Relaxed structures: Na4SiO4

One point defect at a time was put into Na4SiO4: Na vacancy (site 1 of 4); Si vacancy. The perfect cell has 36 atoms. Its lattice was held, and the atoms relaxed.

Na4SiO4 (P-1), relaxed in PBEsol (VASP):
{"group": "P-1", "cell": {"a": 5.579, "b": 5.582, "c": 8.439, "alpha": 80.93, "beta": 71.7, "gamma": 67.62}, "sites": [["Na", "2i", 0.019, 0.7672, 0.9368], ["Na", "2i", 0.1008, 0.2348, 0.6708], ["Na", "2i", 0.2638, 0.7432, 0.5173], ["Na", "2i", 0.453, 0.735, 0.1087], ["O", "2i", 0.1522, 0.0411, 0.3061], ["O", "2i", 0.2084, 0.4645, 0.1265], ["O", "2i", 0.3479, 0.352, 0.4138], ["O", "2i", 0.3493, 0.9585, 0.8528], ["Si", "2i", 0.343, 0.2241, 0.2525]]}

A neutral Na vacancy (site 1 of 4) in Na4SiO4 (P-1), 36-atom cell, spin-polarized, relaxed in PBEsol (VASP):
35
Lattice="-3.4518 5.1621 0.0048 -0.7978 -2.847 8.0019 7.7117 5.1506 0.0057" pbc="T T T"
Na -2.267 5.226 0.409
Na 3.583 5.207 0.453
Na -0.406 2.492 0.786
Na 1.816 7.839 0.847
O -0.259 6.531 0.999
O 1.855 3.718 1.182
O 5.329 6.513 1.179
O 4.001 8.82 1.272
Si 2.318 2.354 2.008
Si 4.431 7.496 2.15
O 0.951 1.502 2.422
O 3.037 6.678 2.52
Na 6.661 5.326 2.568
Na 1.053 5.431 2.622
O 3.255 2.709 3.318
O -2.412 2.766 3.471
Na 3.691 4.887 3.805
Na -1.923 4.941 3.874
Na -0.245 2.527 4.094
Na 5.37 2.549 4.27
O 5.838 4.744 4.645
O 0.251 4.639 4.671
Na 2.383 2.145 5.375
O 0.38 0.894 5.542
O 2.522 5.878 5.482
Na 4.46 7.211 5.463
Si -0.965 0.004 5.945
Si 1.163 5.081 5.974
O -0.382 -1.309 6.76
O 3.672 0.913 6.892
O 1.659 3.779 6.877
O -1.884 0.935 6.972
Na 1.704 -0.267 7.127
Na 3.834 4.849 7.214
Na -0.015 2.27 7.54
